Crystal record: SrAcGaO4 (I4mm)

SrAcGaO4 was derived from SrAcAlO4 (I4mm) by replacing Al by Ga.

How was it computed?
Our DFT code relaxed the cell in r2SCAN, with our DFT code's soft PAW datasets, plane waves to 590 eV, Gaussian smearing of 0.02 eV. That geometry also served for the hybrid HSE06 (VASP). A copy was also relaxed with PBEsol (our DFT code).

Computing times, on virtual CPUs of a shared AMD EPYC server
Method | k-points | One run
r2SCAN (our DFT code) | 7×7×7 | 67 s on 1 CPU
PBEsol (our DFT code) | 7×7×7 | 50 s on 1 CPU
r2SCAN+D4 (our DFT code) | 7×7×7 | 96 s on 1 CPU
HSE06 (VASP) | 4×4×4 | not given
DD-RSH-CAM (VASP) | 4×4×4 | not given
HSE06+BSE (VASP) | 6×6×6 | not given
One run is the wall time to compute the 7-atom cell from scratch, at fixed geometry with those k-points, plus any analysis of its bands, orbitals and charges, which differs between methods. One run of DD-RSH-CAM (VASP) leaves out the run for its permittivity. The time of a method with +BSE in its name includes its semilocal bands and screening, but not the run whose gap it borrows.

Spin-orbit coupling is left out of the properties listed below, though the crystal holds Ac.

Where are the atoms?
{"space_group": "I4mm (No. 107)", "abc_angstrom": [3.865, 3.865, 13.033], "angles": [90, 90, 90], "sites": [["O", "2a", 0, 0, 0.8097], ["O", "2a", 0, 0, 0.4772], ["O", "4b", 0, 0.5, 0.1438], ["Ga", "2a", 0, 0, 0.6275], ["Sr", "2a", 0, 0, 0.0003], ["Ac", "2a", 0, 0, 0.2832]]}

Ga has 6 O at 1.94 to 2.37 Å.

What does the calculation predict?
Property | Method and value
Band gap (eV) | r2SCAN gives 3.93, HSE06 gives 4.89, PBEsol gives 3.34
Formation energy (eV/atom) | r2SCAN gives −2.980, PBEsol gives −2.791
Volume per atom (Å³) | r2SCAN gives 13.91, PBEsol gives 13.70
Mean static permittivity | r2SCAN gives 22.1, PBEsol gives 24.4
Bulk modulus (GPa) | PBEsol gives 146
Harmonic-mean electron mass (m_e) | r2SCAN gives 0.548, PBEsol gives 0.538

In r2SCAN the gap is indirect; the valence edge is mainly O p; the conduction edge is mainly Ac d. The hybrid DD-RSH-CAM in the program VASP disagrees on the band gap, giving 6.19 eV. Excitons were added by the Bethe-Salpeter equation (HSE06+BSE, in VASP), on PBEsol bands moved rigidly to the gap of HSE06. The equation's k-mesh and limited bands can put its refractive index 5% off, or 10% near the absorption edge. HSE06's gap is often 1 to 3 eV too narrow in a wide-gap crystal, and about 1 eV in a thin film, which puts the excitons too low by as much, and an index up to 15% too high. In HSE06+BSE, the mean refractive index at 589 nm is 2.15.

What is known of its stability?
At 0 K, r2SCAN finds no imaginary vibration at the zone centre.